Relaxed structures: CaMgPt2Al2

In CaMgPt2Al2, one Al atom in 12 was replaced by Zn or In. All runs used one cell of 36 atoms, in which the atoms and the lattice relaxed.

CaMgPt2Al2 (P-3m1), relaxed in r2SCAN (VASP):
{"group": "P-3m1", "cell": {"a": 4.381, "c": 6.828}, "sites": [["Al", "2d", "1/3", "2/3", 0.3137], ["Ca", "1a", 0, 0, 0], ["Mg", "1b", 0, 0, 0.5], ["Pt", "2d", "1/3", "2/3", 0.6987]]}

CaMgPt2Al2 (P-3m1), relaxed in PBEsol (VASP):
{"group": "P-3m1", "cell": {"a": 4.383, "c": 6.676}, "sites": [["Al", "2d", "1/3", "2/3", 0.3084], ["Ca", "1a", 0, 0, 0], ["Mg", "1b", 0, 0, 0.5], ["Pt", "2d", "1/3", "2/3", 0.7024]]}

CaMgPt2Al2 (P-3m1), relaxed in BEEF-vdW (VASP):
{"group": "P-3m1", "cell": {"a": 4.441, "c": 6.81}, "sites": [["Al", "2d", "1/3", "2/3", 0.3114], ["Ca", "1a", 0, 0, 0], ["Mg", "1b", 0, 0, 0.5], ["Pt", "2d", "1/3", "2/3", 0.703]]}

Zn substituting for Al in CaMgPt2Al2 (P-3m1), 1 in 12, relaxed in r2SCAN (VASP):
{"group": "P31m", "cell": {"a": 7.576, "c": 13.695}, "sites": [["Al", "1a", 0, 0, 0.1565], ["Al", "2b", "1/3", "2/3", 0.1572], ["Al", "2b", "1/3", "2/3", 0.6568], ["Al", "3c", 0, 0.6653, 0.8429], ["Al", "3c", 0, 0.6664, 0.3438], ["Ca", "3c", 0, 0.3297, 0.5004], ["Ca", "3c", 0, 0.3323, 0], ["Mg", "3c", 0, 0.326, 0.7484], ["Mg", "3c", 0, 0.333, 0.2503], ["Pt", "1a", 0, 0, 0.3492], ["Pt", "1a", 0, 0, 0.8543], ["Pt", "2b", "1/3", "2/3", 0.3494], ["Pt", "2b", "1/3", "2/3", 0.8481], ["Pt", "3c", 0, 0.6588, 0.6511], ["Pt", "3c", 0, 0.6666, 0.1514], ["Zn", "1a", 0, 0, 0.6522]]}

Zn substituting for Al in CaMgPt2Al2 (P-3m1), 1 in 12, relaxed in PBEsol (VASP):
{"group": "P31m", "cell": {"a": 7.582, "c": 13.373}, "sites": [["Al", "1a", 0, 0, 0.1521], ["Al", "2b", "1/3", "2/3", 0.1549], ["Al", "2b", "1/3", "2/3", 0.6535], ["Al", "3c", 0, 0.6657, 0.8456], ["Al", "3c", 0, 0.6658, 0.3464], ["Ca", "3c", 0, 0.3278, 0.5006], ["Ca", "3c", 0, 0.3338, 0.9999], ["Mg", "3c", 0, 0.3261, 0.7485], ["Mg", "3c", 0, 0.3326, 0.2502], ["Pt", "1a", 0, 0, 0.3497], ["Pt", "1a", 0, 0, 0.8573], ["Pt", "2b", "1/3", "2/3", 0.3517], ["Pt", "2b", "1/3", "2/3", 0.8496], ["Pt", "3c", 0, 0.6593, 0.6492], ["Pt", "3c", 0, 0.6667, 0.1495], ["Zn", "1a", 0, 0, 0.6518]]}

Zn substituting for Al in CaMgPt2Al2 (P-3m1), 1 in 12, relaxed in BEEF-vdW (VASP):
{"group": "P31m", "cell": {"a": 7.688, "c": 13.648}, "sites": [["Al", "1a", 0, 0, 0.1563], ["Al", "2b", "1/3", "2/3", 0.1553], ["Al", "2b", "1/3", "2/3", 0.6574], ["Al", "3c", 0, 0.6649, 0.8443], ["Al", "3c", 0, 0.6668, 0.3446], ["Ca", "3c", 0, 0.3314, 0.0001], ["Ca", "3c", 0, 0.3328, 0.5], ["Mg", "3c", 0, 0.3246, 0.7489], ["Mg", "3c", 0, 0.3335, 0.2501], ["Pt", "1a", 0, 0, 0.3518], ["Pt", "1a", 0, 0, 0.8564], ["Pt", "2b", "1/3", "2/3", 0.351], ["Pt", "2b", "1/3", "2/3", 0.8516], ["Pt", "3c", 0, 0.6573, 0.6491], ["Pt", "3c", 0, 0.6666, 0.1491], ["Zn", "1a", 0, 0, 0.6465]]}

In substituting for Al in CaMgPt2Al2 (P-3m1), 1 in 12, relaxed in r2SCAN (VASP):
{"group": "P31m", "cell": {"a": 7.623, "c": 13.545}, "sites": [["Al", "1a", 0, 0, 0.1808], ["Al", "2b", "1/3", "2/3", 0.1459], ["Al", "2b", "1/3", "2/3", 0.669], ["Al", "3c", 0, 0.6604, 0.8447], ["Al", "3c", 0, 0.6783, 0.3408], ["Ca", "3c", 0, 0.3142, 0.001], ["Ca", "3c", 0, 0.3695, 0.497], ["In", "1a", 0, 0, 0.6019], ["Mg", "3c", 0, 0.3178, 0.7484], ["Mg", "3c", 0, 0.3442, 0.2483], ["Pt", "1a", 0, 0, 0.3785], ["Pt", "1a", 0, 0, 0.8486], ["Pt", "2b", "1/3", "2/3", 0.3429], ["Pt", "2b", "1/3", "2/3", 0.8594], ["Pt", "3c", 0, 0.6542, 0.6538], ["Pt", "3c", 0, 0.668, 0.1512]]}

In substituting for Al in CaMgPt2Al2 (P-3m1), 1 in 12, relaxed in PBEsol (VASP):
{"group": "P31m", "cell": {"a": 7.625, "c": 13.248}, "sites": [["Al", "1a", 0, 0, 0.1793], ["Al", "2b", "1/3", "2/3", 0.139], ["Al", "2b", "1/3", "2/3", 0.6688], ["Al", "3c", 0, 0.6598, 0.8482], ["Al", "3c", 0, 0.6783, 0.3427], ["Ca", "3c", 0, 0.31, 0.0007], ["Ca", "3c", 0, 0.369, 0.4975], ["In", "1a", 0, 0, 0.6026], ["Mg", "3c", 0, 0.3189, 0.7491], ["Mg", "3c", 0, 0.3447, 0.2473], ["Pt", "1a", 0, 0, 0.3804], ["Pt", "1a", 0, 0, 0.8473], ["Pt", "2b", "1/3", "2/3", 0.342], ["Pt", "2b", "1/3", "2/3", 0.8646], ["Pt", "3c", 0, 0.6549, 0.6531], ["Pt", "3c", 0, 0.6679, 0.1486]]}

In substituting for Al in CaMgPt2Al2 (P-3m1), 1 in 12, relaxed in BEEF-vdW (VASP):
{"group": "P31m", "cell": {"a": 7.726, "c": 13.591}, "sites": [["Al", "1a", 0, 0, 0.1742], ["Al", "2b", "1/3", "2/3", 0.1469], ["Al", "2b", "1/3", "2/3", 0.6673], ["Al", "3c", 0, 0.6615, 0.8463], ["Al", "3c", 0, 0.6752, 0.3416], ["Ca", "3c", 0, 0.3178, 0.001], ["Ca", "3c", 0, 0.3652, 0.4968], ["In", "1a", 0, 0, 0.6064], ["Mg", "3c", 0, 0.3195, 0.7496], ["Mg", "3c", 0, 0.3412, 0.2488], ["Pt", "1a", 0, 0, 0.3713], ["Pt", "1a", 0, 0, 0.851], ["Pt", "2b", "1/3", "2/3", 0.3457], ["Pt", "2b", "1/3", "2/3", 0.8604], ["Pt", "3c", 0, 0.6517, 0.6526], ["Pt", "3c", 0, 0.6675, 0.1489]]}
